Relaxed structures: PtPdNi2

One point defect at a time was put into PtPdNi2: Pd vacancy; Pt vacancy. The perfect cell has 36 atoms. Its lattice was held, and the atoms relaxed.

PtPdNi2 (Cm), spin-polarized, relaxed in r2SCAN:
{"group": "Cm", "cell": {"a": 4.659, "b": 2.69, "c": 8.588, "beta": 100.42}, "sites": [["Ni", "2a", 0.3334, 0.5, 0.5008], ["Ni", "2a", 0.4996, 0.5, 0.9988], ["Pd", "2a", 0.0842, 0.5, 0.7521], ["Pt", "2a", 0.416, 0, 0.2479]]}

PtPdNi2 (started in Cm), spin-polarized, relaxed in PBEsol (doubtful: it relaxed to a cell whose proportions differ from the given one's by over 8%):
{"group": "R3m", "cell": {"a": 2.666, "c": 25.133}, "sites": [["Ni", "3a", 0, 0, 0.8334], ["Ni", "3a", 0, 0, 0.9999], ["Pd", "3a", 0, 0, 0.5836], ["Pt", "3a", 0, 0, 0.4164]]}

A neutral Pd vacancy in PtPdNi2 (Cm), 36-atom cell, spin-polarized, relaxed in r2SCAN:
35
Lattice="8.069 0 0 4.0345 6.988 0 -2.6897 -1.5529 8.4468" pbc="T T T"
Pt 2.691 1.554 2.107
Pt 5.38 1.553 2.094
Pt 8.068 1.554 2.082
Pt 4.035 3.881 2.102
Pt 6.725 3.881 2.082
Pt 9.413 3.882 2.088
Pt 5.379 6.212 2.103
Pt 8.07 6.212 2.107
Pt 10.758 6.213 2.102
Ni 1.338 0.821 4.236
Ni 4.032 0.775 4.243
Ni 6.735 0.785 4.238
Ni 5.392 3.111 4.238
Ni 4.001 5.416 4.238
Ni 6.76 5.407 4.236
Ni 2.636 3.136 4.271
Ni 8.121 3.136 4.254
Ni 9.413 5.373 4.271
Pd 5.377 1.552 6.345
Pd -1.368 -0.815 6.356
Pd 1.343 -0.778 6.353
Pd 4.056 -0.816 6.356
Pd 0.021 1.591 6.351
Pd 2.666 1.591 6.356
Pd 3.989 3.881 6.356
Pd 6.768 3.881 6.351
Ni -1.336 0.772 8.417
Ni 1.339 0.798 8.431
Ni 4.027 0.772 8.415
Ni 0.07 3.146 8.402
Ni 2.618 3.145 8.408
Ni 5.38 3.116 8.417
Ni 1.343 5.353 8.408
Ni 4.019 5.426 8.437
Ni 6.74 5.42 8.431

A neutral Pd vacancy in PtPdNi2 (Cm), 36-atom cell, spin-polarized, relaxed in PBEsol (doubtful: it relaxed to a cell whose proportions differ from the given one's by over 8%):
35
Lattice="7.9989 0 0 3.9994 6.9272 0 -2.6663 -1.5394 8.3777" pbc="T T T"
Pt 2.666 1.541 2.094
Pt 5.333 1.54 2.097
Pt 7.999 1.539 2.078
Pt 3.998 3.848 2.089
Pt 6.666 3.848 2.078
Pt 9.333 3.849 2.086
Pt 5.331 6.157 2.09
Pt 8 6.156 2.094
Pt 10.664 6.156 2.089
Ni 1.332 0.78 4.198
Ni 3.99 0.764 4.207
Ni 6.677 0.766 4.205
Ni 2.633 3.099 4.221
Ni 5.335 3.091 4.205
Ni 8.023 3.093 4.202
Ni 9.333 5.349 4.221
Ni 3.989 5.382 4.199
Ni 6.674 5.381 4.198
Pd -1.359 -0.815 6.293
Pd 1.334 -0.769 6.294
Pd 4.026 -0.815 6.291
Pd 5.333 1.54 6.291
Pd 0.028 1.586 6.287
Pd 2.641 1.585 6.291
Pd 3.947 3.849 6.293
Pd 6.72 3.85 6.287
Ni 0.045 3.104 8.341
Ni 2.62 3.105 8.344
Ni 1.332 5.334 8.344
Ni -1.32 0.767 8.355
Ni 1.333 0.783 8.368
Ni 3.988 0.763 8.356
Ni 5.337 3.091 8.355
Ni 3.989 5.382 8.371
Ni 6.677 5.381 8.368

A neutral Pt vacancy in PtPdNi2 (Cm), 36-atom cell, spin-polarized, relaxed in r2SCAN:
35
Lattice="8.069 0 0 4.0345 6.988 0 -2.6897 -1.5529 8.4468" pbc="T T T"
Ni 4.053 2.34 0.01
Ni 6.726 2.299 0.006
Ni 9.396 2.352 0.014
Ni 5.354 4.676 0.006
Ni 8.083 4.667 0.009
Ni 10.764 4.741 0.034
Ni 12.015 6.937 0.042
Ni 6.735 6.961 0.014
Ni 9.488 6.951 0.034
Pt 5.41 1.501 2.104
Pt 8.043 1.504 2.101
Pt 2.691 1.554 2.069
Pt 4.005 3.935 2.104
Pt 6.724 3.882 2.077
Pt 9.444 3.933 2.107
Pt 5.324 6.214 2.101
Pt 8.128 6.212 2.107
Ni 6.73 0.687 4.186
Ni 1.346 0.777 4.208
Ni 4.025 0.791 4.204
Ni 2.697 3.09 4.204
Ni 5.421 3.13 4.214
Ni 8.018 3.128 4.217
Ni 6.718 5.38 4.217
Ni 3.959 5.485 4.186
Ni 9.503 5.486 4.178
Pd 1.342 -0.776 6.346
Pd 4.036 -0.778 6.333
Pd -0.001 1.55 6.346
Pd 5.38 1.551 6.34
Pd 1.345 3.884 6.333
Pd 4.033 3.883 6.34
Pd -1.347 -0.778 6.373
Pd 2.689 1.552 6.357
Pd 6.724 3.882 6.378

A neutral Pt vacancy in PtPdNi2 (Cm), 36-atom cell, spin-polarized, relaxed in PBEsol (doubtful: it relaxed to a cell whose proportions differ from the given one's by over 8%):
35
Lattice="7.9989 0 0 3.9994 6.9272 0 -2.6663 -1.5394 8.3777" pbc="T T T"
Ni 4.007 2.314 0.02
Ni 6.663 2.28 0.012
Ni 9.326 2.315 0.022
Ni 5.306 4.63 0.012
Ni 8.023 4.632 0.014
Ni 10.665 4.688 0.037
Ni 6.668 6.92 0.022
Ni 9.392 6.892 0.037
Ni 11.933 6.889 0.041
Pt 2.665 1.539 2.098
Pt 5.365 1.484 2.088
Pt 7.968 1.486 2.087
Pt 6.665 3.848 2.075
Pt 3.968 3.904 2.088
Pt 9.363 3.903 2.091
Pt 5.27 6.157 2.087
Pt 8.061 6.157 2.091
Ni 9.395 5.424 4.147
Ni 6.67 0.707 4.153
Ni 1.302 0.752 4.172
Ni 4.027 0.76 4.167
Ni 2.672 3.108 4.167
Ni 5.329 3.077 4.167
Ni 7.998 3.075 4.167
Ni 3.947 5.423 4.153
Ni 6.662 5.389 4.167
Pd -1.335 -0.771 6.3
Pd 1.334 -0.773 6.295
Pd 4 -0.773 6.281
Pd -0.002 1.542 6.295
Pd 2.666 1.539 6.281
Pd 5.334 1.54 6.29
Pd 4.001 3.85 6.29
Pd 6.666 3.849 6.285
Pd 1.331 3.851 6.281
